Computed properties of Ga2Al5BN8 (P3m1)

This crystal was derived from In2Al5BN8 (P3m1; itself made from AlN by substitution) by replacing In by Ga.

Structure relaxed by PBE in the program VASP. Also run on that structure: the hybrid HSE06@PBE (GPAW). Relaxed separately: the machine-learned potential MACE-MPA-0.

Computing times, on virtual CPUs of a shared server
Method | k-points | One run
PBE (VASP) | 10×10×1 | not given
HSE06@PBE (GPAW) | 5×5×1 | 95 s on 4 CPUs
MACE-MPA-0 | n/a | under 1 s on 1 CPU
One run is the wall time to compute the 16-atom cell from scratch, at fixed geometry with those k-points, plus any analysis of its bands, orbitals and charges, which differs between methods.

A machine-learned potential finds that this structure, once disturbed, distorts and gains at least 69 meV per atom.

The crystal is trigonal (P3m1). Its primitive cell in POSCAR format:
Ga2Al5BN8
1.0
3.0952 0 0
-1.5476 2.6805 0
0 0 19.9927
B N Al Ga
1 8 5 2
Direct
0 0 0.1345
0 0 0.2103
0.6667 0.3333 0.1091
0 0 0.461
0.6667 0.3333 0.3346
0 0 0.7214
0.6667 0.3333 0.5955
0 0 0.9742
0.6667 0.3333 0.8479
0.6667 0.3333 0.2396
0 0 0.3662
0 0 0.6264
0.6667 0.3333 0.753
0 0 0.8793
0.6667 0.3333 0.4969
0.6667 0.3333 0.0099

Al has 4 N at 1.88 to 1.90 Å; Ga has 4 N at 1.92 to 1.98 Å; B has 4 N at 1.51 to 1.86 Å.

Property | Method and value
Band gap (eV) | PBE gives 2.92, HSE06@PBE gives 4.30
Formation energy (eV/atom) | PBE gives −1.009, MACE-MPA-0 gives −1.058
Volume per atom (Å³) | PBE gives 10.37, MACE-MPA-0 gives 10.37
Harmonic-mean electron mass (m_e) | PBE gives 0.308
Harmonic-mean hole mass (m_e) | PBE gives 0.73

In PBE the gap is direct; the valence edge is mainly N p.

At 0 K, MACE-MPA-0 finds it unstable against strain.